Relaxed structures: Cd4SeTe3

The amount of Sb in Cd4SeTe3 was varied, by putting it in place of one Te atom (site 2 of 3) in cells of 32 and 16 atoms. In each cell the atoms and the lattice relaxed.

Sb substituting for Te (site 2 of 3) in Cd4SeTe3 (P3m1), 8.33% Sb, spin-polarized, relaxed in PBE (Quantum ESPRESSO):
{"group": "P3m1", "cell": {"a": 9.183, "c": 15.183}, "sites": [["Cd", "1a", 0, 0, 0.0115], ["Cd", "1a", 0, 0, 0.501], ["Cd", "1c", "2/3", "1/3", 0.2413], ["Cd", "1c", "2/3", "1/3", 0.7505], ["Cd", "3d", 0.0024, 0.5012, 0.4965], ["Cd", "3d", 0.1626, 0.3252, 0.7559], ["Cd", "3d", 0.1669, 0.3338, 0.2387], ["Cd", "3d", 0.5013, 0.0026, 0.0121], ["Sb", "1a", 0, 0, 0.6841], ["Se", "1a", 0, 0, 0.1886], ["Se", "3d", 0.5006, 0.0012, 0.1889], ["Te", "1c", "2/3", "1/3", 0.4309], ["Te", "1c", "2/3", "1/3", 0.9406], ["Te", "3d", 0.0032, 0.5016, 0.6862], ["Te", "3d", 0.166, 0.332, 0.4279], ["Te", "3d", 0.1674, 0.3348, 0.9444]]}

Sb substituting for Te (site 2 of 3) in Cd4SeTe3 (P3m1), 16.7% Sb, spin-polarized, relaxed in PBE (Quantum ESPRESSO):
16
Lattice="-2.2849 3.9575 0 -2.2849 -3.9575 0 0 0 30.5853" pbc="T T T"
Cd -2.285 -1.319 0.164
Se -2.285 -1.319 2.835
Cd -2.285 1.319 3.635
Te -2.285 1.319 6.494
Cd -2.285 -1.319 7.604
Sb -2.285 -1.319 10.426
Cd -2.285 1.319 11.601
Te -2.285 1.319 14.467
Cd -2.285 -1.319 15.527
Se -2.285 -1.319 18.217
Cd -2.285 1.319 18.99
Te -2.285 1.319 21.869
Cd -2.285 -1.319 22.914
Te -2.285 -1.319 25.776
Cd -2.285 1.319 26.832
Te -2.285 1.319 29.684
